Tetragonal Sn5Si3 from first principles

Sn5Si3 was modelled from Ge5Si3 (P-4m2; itself made from Ge by substitution) by replacing Ge by Sn.

Method
We optimised the atoms and lattice with plane-wave r2SCAN in VASP, keeping the symmetry. We then ran LDA (ABINIT) on the result. For comparison we relaxed it with PBEsol (GPAW) and the machine-learned potential MACE-MPA-0.

Computing times, on virtual CPUs of a shared Intel Xeon server
Method | k-points | One run
r2SCAN (VASP) | 9×9×3 | not given
PBEsol (GPAW) | 9×9×3 | 2 min on 2 CPUs
LDA (ABINIT) | 9×9×3 | not given
MS2 (GPAW) | 9×9×3 | 1.8 min on 8 CPUs
MN15-L (VASP) | 9×9×3 | not given
HSE06 (VASP) | 10×10×4 | not given
MACE-MPA-0 | n/a | under 1 s on 1 CPU
One run is the wall time to compute the 8-atom cell from scratch, at fixed geometry with those k-points, plus any analysis of its bands, orbitals and charges, which differs between methods. HSE06 (VASP) takes its exact exchange from every second k-point along each axis.

The hardness isn't simulated, but is estimated as 0.151 times the shear modulus, by Teter's empirical rule. In tests on known covalent crystals, that was typically within 20% of the measured hardness, and at times 50% off. It leaves out the hardening of real samples by alloying, dopants and other defects. The density of states is a broadened average over interpolated bands, and can be 20% or more from the value at the Fermi level itself.

Structure
Tetragonal, P-4m2 (No. 115), with a = 4.321 Å, c = 12.375 Å
Si 2g (0, 1/2, 0.4017), 1d (0, 0, 1/2)
Sn 2f (1/2, 1/2, 0.2822), 2g (1/2, 0, 0.1406), 1a (0, 0, 0)

Stability
At 0 K, PBEsol finds no imaginary vibration at the zone centre. In r2SCAN it is unstable against its elements.

Properties
Property | Method and value
Formation energy (eV/atom) | r2SCAN gives 0.154, PBEsol gives 0.131, MACE-MPA-0 gives 0.118
Volume per atom (Å³) | r2SCAN gives 28.88, PBEsol gives 28.46, MACE-MPA-0 gives 29.03
Bulk modulus (GPa) | r2SCAN gives 57, PBEsol gives 55, MACE-MPA-0 gives 53
Vickers hardness estimate (GPa) | r2SCAN gives 4.9, PBEsol gives 3.9, MACE-MPA-0 gives 2.4
Density of states at E_F (states/eV per atom) | r2SCAN gives 0.08, PBEsol gives 0.14, LDA gives 0.14
Shear modulus (GPa) | r2SCAN gives 32, PBEsol gives 26, MACE-MPA-0 gives 16

It has no band gap in r2SCAN.